Orthorhombic Pd5CuSn2 from first principles

Pd5CuSn2 was derived from Ag5CuSn2 (Pmm2; itself made from Ag3Sn by substitution) by replacing Ag by Pd.

How was it computed?
Structure relaxed by PBEsol in a DFT program. Relaxed separately: the machine-learned potential PET-OMat-S.

Computing times, on virtual CPUs of a shared Intel Xeon (Granite Rapids) server
Method | k-points | One run
PBEsol | 8×7×8 | 2.1 min on 2 CPUs
r2SCAN | 8×7×8 | 3.9 min on 1 CPU
PET-OMat-S | n/a | 1.5 s on 1 CPU
One run is the wall time to compute the 8-atom cell from scratch, at fixed geometry with those k-points, plus any analysis of its bands, orbitals and charges, which differs between methods.

The density of states is a broadened average over interpolated bands, and can be 20% or more from the value at the Fermi level itself.

Where are the atoms?
data_Pd5CuSn2
_symmetry_space_group_name_H-M 'Pmm2'
_symmetry_Int_Tables_number 25
_cell_length_a 4.562
_cell_length_b 5.703
_cell_length_c 4.729
_cell_angle_alpha 90
_cell_angle_beta 90
_cell_angle_gamma 90
loop_
_atom_site_label
_atom_site_fract_x
_atom_site_fract_y
_atom_site_fract_z
Cu1 0 0.5 0.699
Pd1 0.5 0 0.3108
Pd2 0 0.2553 0.1869
Pd3 0.5 0.2554 0.8095
Sn1 0 0 0.6868
Sn2 0.5 0.5 0.3108

What does the calculation predict?
Property | Method and value
Formation energy (eV/atom) | PBEsol gives −0.472, PET-OMat-S gives −0.446
Volume per atom (Å³) | PBEsol gives 15.38, PET-OMat-S gives 16.10
Bulk modulus (GPa) | PET-OMat-S gives 144
Density of states at E_F (states/eV per atom) | PBEsol gives 0.38

It has no band gap in PBEsol.

What is known of its stability?
At 0 K, PET-OMat-S finds no imaginary vibration in a supercell of 64 atoms.